Crystal record: ZnSiSb2 (P4/mmm)

This crystal was derived from ZnSiBi2 (P4/mmm; itself made from TlBi by substitution) by replacing Bi by Sb.

Method
We optimised the atoms and lattice with plane-wave PBEsol in GPAW, keeping the symmetry. For comparison we relaxed it with the machine-learned potential MACE-MPA-0.

Computing times, on virtual CPUs of a shared server
Method | k-points | One run
PBEsol (GPAW) | 10×10×6 | 9.6 min on 2 CPUs
r2SCAN (VASP) | 10×10×6 | not given
MACE-MPA-0 | n/a | under 1 s on 1 CPU
One run is the wall time to compute the 4-atom cell from scratch, at fixed geometry with those k-points, plus any analysis of its bands, orbitals and charges, which differs between methods.

A machine-learned potential finds that this structure, once disturbed, distorts and gains at least 143 meV per atom. The density of states is a broadened average over interpolated bands, and can be 20% or more from the value at the Fermi level itself. PBEsol: This metal's phonons change too much with the k-mesh or smearing to give. The Fermi velocity is from interpolated bands, which at times puts it 10 to 20% too low.

Structure
The crystal is tetragonal (P4/mmm). Its primitive cell in POSCAR format:
ZnSiSb2
1.0
3.5254 0 0
0 3.5254 0
0 0 6.6739
Si Zn Sb
1 1 2
Direct
0 0 0
0 0 0.5
0.5 0.5 0.2408
0.5 0.5 0.7592

Properties
Property | PBEsol | MACE-MPA-0
Formation energy (eV/atom) | 0.340 | 0.363
Volume per atom (Å³) | 20.74 | 21.84
Density of states at E_F (states/eV per atom) | 0.45 | n/a
Mean Fermi velocity (10⁵ m/s) | 10.5 | n/a

It has no band gap in PBEsol. Local-orbital vdW-DF in the program SIESTA disagrees on the volume per atom, giving 25.19 Å³.

Stability
At 0 K, PBEsol finds no imaginary vibration at the zone centre, though MACE-MPA-0 finds it unstable, with imaginary vibration at the zone centre (down to 25i cm⁻¹). In PBEsol it is unstable against its elements.